Relaxed structures: FeCoAl2

In FeCoAl2, one Co atom in 8 was replaced by Zn or Rh. All runs used one cell of 32 atoms, in which the atoms and the lattice relaxed.

FeCoAl2 (P4/mmm), spin-polarized, relaxed in r2SCAN (doubtful):
{"group": "P4/mmm", "cell": {"a": 4.066, "c": 2.847}, "sites": [["Al", "2e", 0, 0.5, 0.5], ["Co", "1c", 0.5, 0.5, 0], ["Fe", "1a", 0, 0, 0]]}

Zn substituting for Co in FeCoAl2 (P4/mmm), 1 in 8, spin-polarized, relaxed in r2SCAN (doubtful):
{"group": "I4/mmm", "cell": {"a": 8.137, "c": 11.398}, "sites": [["Al", "16n", 0, 0.2497, 0.1248], ["Al", "16n", 0, 0.261, 0.3709], ["Co", "2a", 0, 0, 0], ["Co", "4c", 0, 0.5, 0], ["Co", "4d", 0, 0.5, 0.25], ["Co", "4e", 0, 0, 0.2531], ["Fe", "8f", 0.25, 0.25, 0.25], ["Fe", "8h", 0.2491, 0.2491, 0.5], ["Zn", "2b", 0, 0, 0.5]]}

Zn substituting for Co in FeCoAl2 (P4/mmm), 1 in 8, spin-polarized, relaxed in PBEsol:
{"group": "I4/mmm", "cell": {"a": 8.017, "c": 11.447}, "sites": [["Al", "16n", 0, 0.249, 0.376], ["Al", "16n", 0, 0.2577, 0.1302], ["Co", "2b", 0, 0, 0.5], ["Co", "4c", 0, 0.5, 0], ["Co", "4d", 0, 0.5, 0.25], ["Co", "4e", 0, 0, 0.2504], ["Fe", "8f", 0.25, 0.25, 0.25], ["Fe", "8h", 0.2466, 0.2466, 0], ["Zn", "2a", 0, 0, 0]]}

Rh substituting for Co in FeCoAl2 (P4/mmm), 1 in 8, spin-polarized, relaxed in r2SCAN (doubtful):
{"group": "I4/mmm", "cell": {"a": 8.168, "c": 11.414}, "sites": [["Al", "16n", 0, 0.2494, 0.125], ["Al", "16n", 0, 0.2542, 0.3733], ["Co", "2a", 0, 0, 0], ["Co", "4c", 0, 0.5, 0], ["Co", "4d", 0, 0.5, 0.25], ["Co", "4e", 0, 0, 0.2502], ["Fe", "8f", 0.25, 0.25, 0.25], ["Fe", "8h", 0.2493, 0.2493, 0], ["Rh", "2b", 0, 0, 0.5]]}

Rh substituting for Co in FeCoAl2 (P4/mmm), 1 in 8, spin-polarized, relaxed in PBEsol:
{"group": "I4/mmm", "cell": {"a": 8.068, "c": 11.295}, "sites": [["Al", "16n", 0, 0.2494, 0.1248], ["Al", "16n", 0, 0.2543, 0.373], ["Co", "2a", 0, 0, 0], ["Co", "4c", 0, 0.5, 0], ["Co", "4d", 0, 0.5, 0.25], ["Co", "4e", 0, 0, 0.2495], ["Fe", "8f", 0.25, 0.25, 0.25], ["Fe", "8h", 0.2492, 0.2492, 0], ["Rh", "2b", 0, 0, 0.5]]}
